Computed properties of Ba2C2Te (C2/m)

Ba2C2Te was modelled from Ba2N2Te (C2/m) by replacing N by C.

Method
Structure relaxed by r2SCAN in our DFT code. Relaxed separately: the hybrid HSE06 (our DFT code), PBEsol (our DFT code) and the machine-learned potential MACE-MPA-0.

Computing times, on virtual CPUs of a shared AMD EPYC server
Method | k-points | One run
r2SCAN (our DFT code) | 9×9×5 | 77 s on 1 CPU
r2SCAN (VASP) | 9×9×5 | not given
PBEsol (our DFT code) | 9×9×5 | 53 s on 1 CPU
MS-PBEl (VASP) | 9×9×5 | not given
r2SCAN+D3(BJ)-ATM (our DFT code) | 9×9×5 | 40 s on 1 CPU
HSE06 (our DFT code) | 9×9×5 | 41 s on 6 CPUs
HISS (our DFT code) | 9×9×5 | 40 s on 6 CPUs
MACE-MPA-0 | n/a | under 1 s on 1 CPU
One run is the wall time to compute the 5-atom cell from scratch, at fixed geometry with those k-points, plus any analysis of its bands, orbitals and charges, which differs between methods.

Spin-orbit coupling is left out of the properties listed below, though the crystal holds Te. The formation energy's elemental references include diamond-cubic C.

Structure
The crystal is monoclinic (C2/m). Its primitive cell in fractional coordinates:
a, b, c = 5.001, 5.001, 8.22 Å; α, β, γ = 109.34°, 109.34°, 55.53°
C 0.4339 0.4339 0.5119
C 0.5661 0.5661 0.4881
Te 0 0 0
Ba 0.2304 0.2304 0.7262
Ba 0.7696 0.7696 0.2738

Ba has 5 C at 2.95 to 3.46 and 3 Te at 3.49 to 3.56 Å.

Stability
At 0 K, r2SCAN finds no imaginary vibration at the zone centre.

Properties
Property | r2SCAN | HSE06 | PBEsol | MACE-MPA-0
Band gap (eV) | 1.86 | 2.33 | 1.62 | n/a
Formation energy (eV/atom) | −0.934 | −0.816 | −0.625 | −0.700
Volume per atom (Å³) | 31.43 | 31.28 | 30.08 | 30.98
Bulk modulus (GPa) | n/a | 34 | 35 | 37
Harmonic-mean electron mass (m_e) | 0.485 | 0.466 | n/a | n/a
Harmonic-mean hole mass (m_e) | 0.76 | 0.71 | 0.66 | n/a
Shear modulus (GPa) | n/a | 10 | 10 | 15
Debye temperature from elasticity (K) | n/a | 162 | 154 | 189
Highest TO phonon at Γ (cm⁻¹) | 1889 | 1924 | 1847 | 1771

In r2SCAN the gap is indirect; the valence edge is mainly Te p; the conduction edge is mainly Ba d and C p.